Relaxed structures: Cu2InAlS4

In Cu2InAlS4, one Cu atom in 8 was replaced by Zn or Pb. All runs used one cell of 32 atoms, in which the atoms and the lattice relaxed.

Cu2InAlS4 (I-42m), relaxed in vdW-DF2 (VASP):
{"group": "I-42m", "cell": {"a": 5.596, "c": 11.138}, "sites": [["Al", "2b", 0, 0, 0.5], ["Cu", "4d", 0, 0.5, 0.25], ["In", "2a", 0, 0, 0], ["S", "8i", 0.2295, 0.2295, 0.3714]]}

Zn substituting for Cu in Cu2InAlS4 (I-42m), 1 in 8, relaxed in r2SCAN (VASP):
{"group": "I-4", "cell": {"a": 7.762, "c": 21.265}, "sites": [["Al", "8g", 0.2475, 0.2511, 0.8743], ["Cu", "2a", 0, 0, 0], ["Cu", "2c", 0, 0.5, 0.25], ["Cu", "2d", 0, 0.5, 0.75], ["Cu", "4e", 0, 0, 0.2492], ["Cu", "4f", 0, 0.5, 0.5019], ["In", "8g", 0.2429, 0.7503, 0.8727], ["S", "8g", 0.0183, 0.2532, 0.44], ["S", "8g", 0.0213, 0.7507, 0.6916], ["S", "8g", 0.0218, 0.2492, 0.9412], ["S", "8g", 0.0221, 0.7488, 0.1911], ["Zn", "2b", 0, 0, 0.5]]}

Zn substituting for Cu in Cu2InAlS4 (I-42m), 1 in 8, relaxed in PBEsol (VASP):
{"group": "I-4", "cell": {"a": 7.718, "c": 21.151}, "sites": [["Al", "8g", 0.2472, 0.251, 0.8742], ["Cu", "2a", 0, 0, 0], ["Cu", "2c", 0, 0.5, 0.25], ["Cu", "2d", 0, 0.5, 0.75], ["Cu", "4e", 0, 0, 0.2492], ["Cu", "4f", 0, 0.5, 0.502], ["In", "8g", 0.243, 0.7501, 0.8727], ["S", "8g", 0.0176, 0.2546, 0.4406], ["S", "8g", 0.0205, 0.7507, 0.6927], ["S", "8g", 0.0208, 0.249, 0.9422], ["S", "8g", 0.0211, 0.749, 0.1922], ["Zn", "2b", 0, 0, 0.5]]}

Zn substituting for Cu in Cu2InAlS4 (I-42m), 1 in 8, relaxed in vdW-DF2 (VASP):
{"group": "I-4", "cell": {"a": 8.022, "c": 22.083}, "sites": [["Al", "8g", 0.2478, 0.2513, 0.8744], ["Cu", "2a", 0, 0, 0], ["Cu", "2c", 0, 0.5, 0.25], ["Cu", "2d", 0, 0.5, 0.75], ["Cu", "4e", 0, 0, 0.2492], ["Cu", "4f", 0, 0.5, 0.5029], ["In", "8g", 0.2437, 0.7504, 0.8731], ["S", "8g", 0.0221, 0.2524, 0.4394], ["S", "8g", 0.0241, 0.7507, 0.6904], ["S", "8g", 0.025, 0.249, 0.94], ["S", "8g", 0.0251, 0.7487, 0.1898], ["Zn", "2b", 0, 0, 0.5]]}

Pb substituting for Cu in Cu2InAlS4 (I-42m), 1 in 8, relaxed in r2SCAN (VASP):
{"group": "I-4", "cell": {"a": 7.822, "c": 21.738}, "sites": [["Al", "8g", 0.2425, 0.2431, 0.8704], ["Cu", "2a", 0, 0, 0], ["Cu", "2c", 0, 0.5, 0.25], ["Cu", "2d", 0, 0.5, 0.75], ["Cu", "4e", 0, 0, 0.2561], ["Cu", "4f", 0, 0.5, 0.5057], ["In", "8g", 0.2381, 0.757, 0.8689], ["Pb", "2b", 0, 0, 0.5], ["S", "8g", 0.0188, 0.2896, 0.4281], ["S", "8g", 0.0212, 0.7463, 0.6901], ["S", "8g", 0.0218, 0.7572, 0.1966], ["S", "8g", 0.0224, 0.2471, 0.9395]]}

Pb substituting for Cu in Cu2InAlS4 (I-42m), 1 in 8, relaxed in PBEsol (VASP):
{"group": "I-4", "cell": {"a": 7.776, "c": 21.592}, "sites": [["Al", "8g", 0.2417, 0.2431, 0.8704], ["Cu", "2a", 0, 0, 0], ["Cu", "2c", 0, 0.5, 0.25], ["Cu", "2d", 0, 0.5, 0.75], ["Cu", "4e", 0, 0, 0.256], ["Cu", "4f", 0, 0.5, 0.5063], ["In", "8g", 0.2384, 0.757, 0.8692], ["Pb", "2b", 0, 0, 0.5], ["S", "8g", 0.0185, 0.2918, 0.429], ["S", "8g", 0.0201, 0.7462, 0.6912], ["S", "8g", 0.0206, 0.7567, 0.1976], ["S", "8g", 0.0214, 0.2467, 0.9407]]}

Pb substituting for Cu in Cu2InAlS4 (I-42m), 1 in 8, relaxed in vdW-DF2 (VASP):
{"group": "I-4", "cell": {"a": 8.082, "c": 22.6}, "sites": [["Al", "8g", 0.243, 0.7566, 0.1296], ["Cu", "2a", 0, 0, 0], ["Cu", "2c", 0, 0.5, 0.25], ["Cu", "2d", 0, 0.5, 0.75], ["Cu", "4e", 0, 0, 0.2551], ["Cu", "4f", 0, 0.5, 0.5078], ["In", "8g", 0.2404, 0.7553, 0.8695], ["Pb", "2b", 0, 0, 0.5], ["S", "8g", 0.0236, 0.7566, 0.195], ["S", "8g", 0.0236, 0.2872, 0.4283], ["S", "8g", 0.0251, 0.7471, 0.6895], ["S", "8g", 0.0259, 0.2464, 0.9381]]}
